CaScMn2Ge2 (P-3m1)

CaScMn2Ge2 was derived from CaScCu2Ge2 (P-3m1) by replacing Cu by Mn.

The geometry is from r2SCAN (VASP, 500 eV cutoff) under symmetry constraints. Single-point runs followed with optB86b-vdW+SOC (VASP). Values from PBEsol (GPAW) and the machine-learned potential MACE-MPA-0 follow a separate relaxation.

Computing times, on virtual CPUs of a shared Intel Xeon server
Method | k-points | One run
r2SCAN (VASP) | 11×11×6 | not given
PBEsol (GPAW) | 11×11×6 | 3.1 min on 4 CPUs
optB86b-vdW+SOC (VASP) | 11×11×6 | not given
r2SCAN-L (VASP) | 11×11×6 | not given
MACE-MPA-0 | n/a | under 1 s on 1 CPU
One run is the wall time to compute the 6-atom cell from scratch, at fixed geometry with those k-points, plus any analysis of its bands, orbitals and charges, which differs between methods.

r2SCAN tends to overstate a metal's moments. The formation energy's elemental references include antiferromagnetic fcc Mn. The density of states is a broadened average over interpolated bands, and can be 20% or more from the value at the Fermi level itself. Bulk CaScMn2Ge2 was computed with parallel spins. At its relaxed geometry under PBEsol, the lower of two antiparallel starts ends within 15 meV per magnetic atom, so the true order is left open. That test may not hold for r2SCAN, which finds much larger moments.

Property | Method and value
Formation energy (eV/atom) | r2SCAN gives −0.516, PBEsol gives −0.353, MACE-MPA-0 gives −0.404
Spin moment per atom (μB) | r2SCAN gives 1.23, PBEsol gives 1.04, optB86b-vdW+SOC gives 1.10
Volume per atom (Å³) | r2SCAN gives 19.59, PBEsol gives 18.42, MACE-MPA-0 gives 19.74
Bulk modulus (GPa) | MACE-MPA-0 gives 54
Density of states at E_F (states/eV per atom) | r2SCAN gives 0.56, PBEsol gives 0.79, optB86b-vdW+SOC gives 0.79

It has no band gap in r2SCAN, and the states at the Fermi level are mainly Mn d and Sc d.

At 0 K, MACE-MPA-0 finds no imaginary vibration in a supercell of 24 atoms.

The crystal is trigonal (P-3m1). Its primitive cell in extended XYZ format, in Å:
6
Lattice="4.4143 0 0 -2.2072 3.8229 0 0 0 6.9667" pbc="T T T"
Ca 0 0 0
Sc 0 0 3.483
Mn 0 2.549 2.209
Mn 2.207 1.274 4.758
Ge 0 2.549 4.977
Ge 2.207 1.274 1.989